Orthorhombic LaNi3Si2 from first principles

The starting structure is that of LaRh3Si2 (Imma), with Rh replaced by Ni.

VASP relaxed the atoms and the lattice in PBE, with PBE PAW potentials (Si, Ni_pv, La), a 520 eV cutoff, Gaussian smearing of 0.1 eV and 6×6×6 k-points along the computed cell's own vectors. The spins are collinear and spin–orbit coupling is left out, so no moment has an orbital part. An atom's moment is the part within a sphere round it, so the atoms' moments needn't add up to the cell's.

Computing times, on virtual CPUs of a shared Intel Xeon server
Method | k-points | Work | Runs | Total CPU time
PBE (VASP) | 6×6×6 | 1 cell of 12 atoms, relaxed | 7 | 11 h
A total includes any relaxation, mostly from another method's geometry, and further runs for band edges, spin states, other properties or references, whose cells and meshes can differ.

The PBE formation energy is against the pure elements, each relaxed by the same method, and has no fitted corrections. In a test on known compounds, such values lay typically 0.05 eV per atom from measured enthalpies, and over 0.18 in one case of ten. It doesn't show whether the crystal is stable against other compounds.

The crystal is orthorhombic (Imma). Its 12-atom cell in POSCAR format:
LaNi3Si2
1.0
-3.3314 4.8406 2.7612
3.3314 -4.8406 2.7612
3.3314 4.8406 -2.7612
Si Ni La
4 6 2
Direct
0.3886 0.3092 0.0794
0.6114 0.6908 0.9206
0.2701 0.6908 0.5794
0.7299 0.3092 0.4206
0.5 0.2074 0.7074
0 0.2074 0.2074
0.5 0.7926 0.2926
0 0.7926 0.7926
0.5 0 0
0.5 0.5 0.5
0.0374 0.7874 0.25
0.9626 0.2126 0.75

Spin moments in μB, in the same order of atoms:
PBE: 0.00 0.00 0.00 0.00 0.00 0.00 0.00 0.00 0.00 0.00 0.00 0.00

Property | Method and value
Net spin moment of the 12-atom cell | PBE gives 0.00 μB
Formation energy | PBE gives −0.651 eV/atom
Volume | PBE gives 14.84 Å³ per atom

In PBE the state given has no atom with a moment of 0.1 μB or more, and no gap or one of under 0.1 eV. Its spins started with sizes of 1.5 μB on Ni. The crystal was first relaxed from a start with parallel spins, and two other patterns of signs were then tried at that geometry. Both ended with much the same moments as the first. An order that wasn't tried may lie lower. The relaxation kept the symmetry of the atoms and their starting spins. Any distortions of under 0.02 Å were then averaged out.